Computed properties of Mg4Zn3CdSe8 (C2)

Mg4Zn3CdSe8 was derived from MgZnTe2 (I-42d) by replacing 25% of the Zn by Cd in an ordered pattern, then replacing Te by Se.

Method
HSE06: hybrid DFT (VASP), gave the structure
r2SCAN: meta-GGA DFT (VASP), relaxed for itself
PET-MAD-S 1.6: machine-learned potential, relaxed for itself

Computing times, on virtual CPUs of a shared Intel Xeon server
Method | k-points | One run
HSE06 (VASP) | 3×3×2 | 5.3 min on 16 CPUs
r2SCAN (VASP) | 4×4×3 | 2.9 min on 6 CPUs
r2SCAN+rVV10 (VASP) | 4×4×3 | 10 min on 4 CPUs
TM (VASP) | 4×4×3 | 72 min on 2 CPUs
HSEsol (VASP) | 2×2×2 | 3.1 min on 6 CPUs
PET-MAD-S 1.6 | n/a | under 1 s on 1 CPU
One run is the wall time to compute the 16-atom cell from scratch, at fixed geometry with those k-points, plus any analysis of its bands, orbitals and charges, which differs between methods. Semilocal runs correct the energies, forces and stresses of HSE06 (VASP) for a coarse k-mesh, and a single run's time leaves them out.

The HSE06 k-mesh is coarse, which can put its gap about 0.05 eV off.

Structure
{"space_group": "C2 (No. 5)", "abc_angstrom": [8.315, 11.743, 8.32], "angles": [90, 90, 90], "sites": [["Mg", "2a", 0, 0.4998, 0], ["Mg", "2b", 0, 0.0006, 0.5], ["Mg", "4c", 0.249, 0.2499, 0.2544], ["Cd", "2a", 0, 0.0004, 0], ["Zn", "2b", 0, 0.4991, 0.5], ["Zn", "4c", 0.25, 0.2499, 0.7451], ["Se", "4c", 0.2443, 0.6332, 0.0069], ["Se", "4c", 0.256, 0.1227, 0.5067], ["Se", "4c", 0.0062, 0.8695, 0.257], ["Se", "4c", 0.0074, 0.3748, 0.743]]}

Properties
Property | HSE06 | r2SCAN | PET-MAD-S 1.6
Band gap (eV) | 2.84 | 2.43 | n/a
Formation energy (eV/atom) | −1.118 | −1.133 | −1.145
Volume per atom (Å³) | 25.39 | 25.17 | 25.21
Bulk modulus (GPa) | n/a | n/a | 52

In HSE06 the gap is direct; the valence edge is mainly Se p; the conduction edge is mainly Se s and Zn s. LDA in the program GPAW disagrees on the band gap, giving 1.57 eV.

Stability
At 0 K, PET-MAD-S 1.6 finds no imaginary vibration at the zone centre.